Trigonal Hf2PtS5Se from first principles

The starting structure is that of HfS2 (P-3m1), with 1/6 of the S replaced by Se and 1/3 of the Hf replaced by Pt in one ordered arrangement.

How was it computed?
VASP relaxed the cell in r2SCAN+D3(BJ), with PBE PAW potentials (S, Se, Hf_pv, Pt), a 450 eV cutoff, Gaussian smearing of 0.1 eV. That geometry also served for the hybrid HSE06+D3(BJ) (VASP).

Computing times, on virtual CPUs of a shared Intel Xeon server
Method | k-points | One run
r2SCAN+D3(BJ) (VASP) | 10×10×2 | 4.6 min on 1 CPU
MS2 (VASP) | 10×10×2 | 22 min on 1 CPU
mTASK (VASP) | 10×10×2 | 4.2 min on 1 CPU
HSE06+D3(BJ) (VASP) | 10×10×2 | 13 min on 16 CPUs
One run is the wall time to compute the 9-atom cell from scratch, at fixed geometry with those k-points, plus any analysis of its bands, orbitals and charges, which differs between methods. HSE06+D3(BJ) (VASP) takes its exact exchange from every second k-point along each axis.

Spin-orbit coupling is left out of the properties listed below, though the crystal holds Pt. The formation energy's elemental references include the S8 molecule.

Where are the atoms?
{"space_group": "P3m1 (No. 156)", "abc_angstrom": [3.61, 3.61, 17.072], "angles": [90, 90, 120], "sites": [["S", "1c", 0.6667, 0.3333, 0.2662], ["S", "1c", 0.6667, 0.3333, 0.5745], ["S", "1b", 0.3333, 0.6667, 0.4059], ["S", "1c", 0.6667, 0.3333, 0.9181], ["S", "1b", 0.3333, 0.6667, 0.7429], ["Se", "1b", 0.3333, 0.6667, 0.0965], ["Hf", "1a", 0, 0, 0.001], ["Hf", "1a", 0, 0, 0.6587], ["Pt", "1a", 0, 0, 0.3361]]}

What is known of its stability?
At 0 K, rev-vdW-DF2 in the program VASP finds no imaginary vibration at the zone centre.

What does the calculation predict?
Property | Method and value
Band gap (eV) | r2SCAN+D3(BJ) gives 0.85, HSE06+D3(BJ) gives 1.25
Formation energy (eV/atom) | r2SCAN+D3(BJ) gives −1.369
Volume per atom (Å³) | r2SCAN+D3(BJ) gives 21.41
Bulk modulus (GPa) | r2SCAN+D3(BJ) gives 43

In r2SCAN+D3(BJ) the gap is indirect; the valence edge is mainly Se p and S p; the conduction edge is mainly Hf d. In Quantum ESPRESSO, rev-vdW-DF2 gives a band gap of 0.53 eV (while in VASP it gives 0.45 eV). All-electron LDA in the program FLEUR disagrees on the band gap, giving 0.38 eV. LDA in the program GPAW disagrees on the band gap, giving 0.41 eV.